Crystal record: Li2Ba2PSb (P-6m2)

The starting structure is a calculated one from the Open Quantum Materials Database.

How was it computed?
We optimised the atoms and lattice with plane-wave HSE06 in VASP, keeping the symmetry. For comparison we relaxed it with r2SCAN (VASP) and the machine-learned potential PET-OMat-S.

Computing times, on virtual CPUs of a shared Intel Xeon server
Method | k-points | One run
HSE06 (VASP) | 4×4×2 | 4.9 min on 2 CPUs
r2SCAN (VASP) | 7×7×3 | 2.9 min on 1 CPU
r2SCAN+D4 (VASP) | 7×7×3 | 2.2 min on 1 CPU
SCAN+rVV10 (VASP) | 7×7×3 | 3.7 min on 1 CPU
PET-OMat-S | n/a | under 1 s on 1 CPU
One run is the wall time to compute the 6-atom cell from scratch, at fixed geometry with those k-points, plus any analysis of its bands, orbitals and charges, which differs between methods. Semilocal runs correct the energies, forces and stresses of HSE06 (VASP) for a coarse k-mesh, and a single run's time leaves them out.

Spin-orbit coupling is left out of the properties listed below, though the crystal holds Sb. The formation energy's elemental references include orthorhombic P. The HSE06 k-mesh is coarse, which can put its gap about 0.05 eV off.

Where are the atoms?
{"space_group": "P-6m2 (No. 187)", "abc_angstrom": [4.705, 4.705, 8.929], "angles": [90, 90, 120], "sites": [["Li", "1a", 0, 0, 0], ["Li", "1d", 0.3333, 0.6667, 0.5], ["P", "1c", 0.3333, 0.6667, 0], ["Sb", "1b", 0, 0, 0.5], ["Ba", "2i", 0.6667, 0.3333, 0.2365]]}

What is known of its stability?
At 0 K, PBEsol in the program GPAW finds no imaginary vibration at the zone centre.

What does the calculation predict?
Property | HSE06 | r2SCAN | PET-OMat-S
Band gap (eV) | 1.33 | 1.10 | n/a
Formation energy (eV/atom) | −1.047 | −1.104 | −0.905
Volume per atom (Å³) | 28.53 | 28.82 | 29.07
Bulk modulus (GPa) | n/a | n/a | 33
Harmonic-mean electron mass (m_e) | n/a | 0.409 | n/a
Harmonic-mean hole mass (m_e) | n/a | 0.33 | n/a

In HSE06 the gap is indirect; the valence edge is mainly Sb p; the conduction edge is mainly Ba d. Local-orbital PBEsol in the program GPAW disagrees on the band gap, giving 0.61 eV. PBEsol in the program GPAW disagrees on the band gap, giving 0.65 eV.